Relaxed structures: Ba3BAsO3

One point defect at a time was put into Ba3BAsO3: B-on-As antisite; B interstitial; Cu interstitial. The perfect cell has 32 atoms. Its lattice was held, and the atoms relaxed.

Ba3BAsO3 (P63/mmc), relaxed in PBE:
{"group": "P6_3/mmc", "cell": {"a": 5.564, "c": 13.968}, "sites": [["As", "2a", 0, 0, 0], ["B", "2c", "1/3", "2/3", 0.25], ["Ba", "2b", 0, 0, 0.25], ["Ba", "4f", "1/3", "2/3", 0.602], ["O", "6h", 0.0433, 0.5217, 0.25]]}

A neutral B-on-As antisite in Ba3BAsO3 (P63/mmc), 32-atom cell, spin-polarized, relaxed in PBE:
{"group": "P-3m1", "cell": {"a": 5.564, "c": 27.936}, "sites": [["As", "1b", 0, 0, 0.5], ["As", "2c", 0, 0, 0.2471], ["B", "1a", 0, 0, 0], ["B", "2d", "1/3", "2/3", 0.1215], ["B", "2d", "1/3", "2/3", 0.6264], ["Ba", "2c", 0, 0, 0.1195], ["Ba", "2c", 0, 0, 0.3735], ["Ba", "2d", "1/3", "2/3", 0.2991], ["Ba", "2d", "1/3", "2/3", 0.4481], ["Ba", "2d", "1/3", "2/3", 0.8043], ["Ba", "2d", "1/3", "2/3", 0.9523], ["O", "6i", 0.0433, 0.5216, 0.6264], ["O", "6i", 0.0433, 0.5216, 0.1215]]}

A neutral B interstitial in Ba3BAsO3 (P63/mmc), 32-atom cell, spin-polarized, relaxed in PBE:
33
Lattice="5.5638 0 0 -2.7819 4.8184 0 0 0 27.9359" pbc="T T T"
Ba 0.37 3.077 1.214
O 3.203 0.047 3.247
B 3.198 1.444 3.221
O -1.153 2.138 3.247
O 1.992 2.14 3.153
Ba -2.365 4.656 3.257
Ba 0.409 3.054 5.294
B -1.991 4.441 6.362
As 4.98 0.415 7.397
Ba 2.417 1.894 8.568
O 2.469 0.049 10.634
O -1.523 2.771 10.635
Ba 5.259 0.253 10.743
O 0.897 2.771 10.708
B -0.312 3.469 10.652
Ba 2.527 1.83 12.698
As 5.379 0.184 14.086
Ba -0.117 3.357 15.474
Ba -0.06 0.112 17.525
O 2.722 0.321 17.525
B 2.723 1.717 17.504
O 1.513 2.415 17.461
O 3.932 2.416 17.525
Ba -0.004 3.291 19.565
As 0.057 0.044 20.924
Ba 2.903 1.613 22.322
O -1.034 2.49 24.328
O 0.176 4.585 24.329
O 1.385 2.49 24.392
B 0.176 3.188 24.351
Ba -2.604 4.793 24.369
Ba 3.018 1.548 26.412
As -2.481 4.723 27.764

A neutral Cu interstitial in Ba3BAsO3 (P63/mmc), 32-atom cell, spin-polarized, relaxed in PBE:
{"group": "C2", "cell": {"a": 9.637, "b": 5.564, "c": 27.936, "beta": 90.0}, "sites": [["As", "2a", 0, 0.997, 0], ["As", "2b", 0, 0.822, 0.5], ["As", "4c", 0.0274, 0.9971, 0.2451], ["B", "4c", 0.1271, 0.4987, 0.6347], ["B", "4c", 0.1807, 0.497, 0.1226], ["Ba", "4c", 0.0139, 0.997, 0.1227], ["Ba", "4c", 0.0391, 0.9974, 0.3673], ["Ba", "4c", 0.1465, 0.497, 0.8042], ["Ba", "4c", 0.1592, 0.497, 0.9506], ["Ba", "4c", 0.1994, 0.4968, 0.2931], ["Ba", "4c", 0.2204, 0.5052, 0.4393], ["Cu", "2b", 0, 0.2443, 0.5], ["O", "4c", 0.0173, 0.4972, 0.3649], ["O", "4c", 0.0358, 0.497, 0.1211], ["O", "4c", 0.2004, 0.7151, 0.635], ["O", "4c", 0.2006, 0.2819, 0.6343], ["O", "4c", 0.2469, 0.7796, 0.8767], ["O", "4c", 0.2469, 0.2144, 0.8767]]}
